EuMg2Au2 (I4/mmm)

EuMg2Au2 was built from BaMg2Au2 (I4/mmm) by replacing Ba by Eu.

The geometry is from PBEsol (VASP, 520 eV cutoff) under symmetry constraints. Single-point runs followed with PBEsol+U+SOC (VASP; U = 6 eV on Eu f). Values from the machine-learned potential MACE-MPA-0 follow a separate relaxation.

Computing times, on virtual CPUs of a shared Intel Xeon server
Method | k-points | One run
PBEsol (VASP) | 9×9×9 | 4.1 min on 4 CPUs
PBEsol+U+SOC (VASP) | 9×9×9 | 29 min on 4 CPUs
r2SCAN (VASP) | 9×9×9 | 4 min on 6 CPUs
MACE-MPA-0 | n/a | under 1 s on 1 CPU
One run is the wall time to compute the 5-atom cell from scratch, at fixed geometry with those k-points, plus any analysis of its bands, orbitals and charges, which differs between methods.

PBEsol: Without U the 4f levels lie too near the Fermi level. PBEsol+U+SOC: An open 4f shell can settle in one of several states; the spins' axis needn't be the easy one; the orbital moments and any gap depend on which of an open shell's states the run finds, which needn't be the lowest. The density of states is a broadened average over interpolated bands, and can be 20% or more from the value at the Fermi level itself. Bulk EuMg2Au2 was computed with parallel spins. At its relaxed geometry under PBEsol, one antiparallel start ends within 15 meV per magnetic atom, so the true order is left open.

Property | Method and value
Formation energy (eV/atom) | PBEsol gives −0.630, MACE-MPA-0 gives −0.641
Spin moment per atom (μB) | PBEsol gives 1.41, PBEsol+U+SOC gives 1.44
Volume per atom (Å³) | PBEsol gives 22.18, MACE-MPA-0 gives 23.48
Bulk modulus (GPa) | MACE-MPA-0 gives 51
Density of states at E_F (states/eV per atom) | PBEsol gives 1.13, PBEsol+U+SOC gives 0.48

It has no band gap in PBEsol, and the states at the Fermi level are mainly Eu f.

At 0 K, MACE-MPA-0 finds no imaginary vibration in a supercell of 20 atoms.

{"space_group": "I4/mmm (No. 139)", "abc_angstrom": [4.217, 4.217, 12.473], "angles": [90, 90, 90], "sites": [["Mg", "4d", 0, 0.5, 0.25], ["Eu", "2a", 0, 0, 0], ["Au", "4e", 0, 0, 0.3898]]}